Trigonal Sn3Cu2AgS8 from first principles

Sn3Cu2AgS8 was derived from Ti3Cu3S8 (R-3m) by replacing 33.3% of the Cu by Ag in an ordered pattern, then replacing Ti by Sn.

How was it computed?
r2SCAN: meta-GGA DFT (our DFT code), gave the structure
HSE06: hybrid DFT (our DFT code), relaxed for itself
PBEsol: plane-wave DFT (our DFT code), relaxed for itself
PET-OMat-S: machine-learned potential, relaxed for itself

Computing times, on virtual CPUs of a shared AMD EPYC server
Method | k-points | One run
r2SCAN (our DFT code) | 5×5×5 | 61 s on 1 CPU
PBEsol (our DFT code) | 5×5×5 | 38 s on 1 CPU
MS-B86bl (VASP) | 5×5×5 | not given
r2SCAN+SOC (our DFT code) | 5×5×5 | 78 s on 2 CPUs
HSE06 (our DFT code) | 5×5×5 | 50 s on 8 CPUs
PET-OMat-S | n/a | under 1 s on 1 CPU
One run is the wall time to compute the 14-atom cell from scratch, at fixed geometry with those k-points, plus any analysis of its bands, orbitals and charges, which differs between methods.

An atom moved by 0.9 Å as the cell relaxed, so its bonds may not be those that it was built with. The formation energy's elemental references include the S8 molecule. HSE06 tends to make a metal's bands too wide and its moments too large, so a GGA is often nearer to measurement. The density of states is a broadened average over interpolated bands, and can be 20% or more from the value at the Fermi level itself.

Where are the atoms?
The crystal is trigonal, R-3m (No. 166, hexagonal axes), with a = 7.390 Å, c = 19.125 Å. Its sites are S 6c (0, 0, 0.2435), 18h (0.1606, 0.3212, 0.0884); Sn 9d (0, 1/2, 1/2); Ag 3a (0, 0, 0); Cu 6c (0, 0, 0.4220).

What is known of its stability?
At 0 K, PBEsol finds almost no stiffness against one strain.

What does the calculation predict?
Property | r2SCAN | HSE06 | PBEsol | PET-OMat-S
Formation energy (eV/atom) | −0.427 | −0.350 | −0.358 | −0.313
Volume per atom (Å³) | 21.54 | 21.78 | 20.85 | 22.22
Bulk modulus (GPa) | n/a | n/a | n/a | 50
Density of states within 0.4 eV of E_F (states/eV per atom) | 0.33 | 0.30 | 0.31 | n/a
Highest phonon at Γ (cm⁻¹) | n/a | n/a | 358 | 337

It has no band gap in r2SCAN, and the states at the Fermi level are mainly S p. It has none in HSE06 either.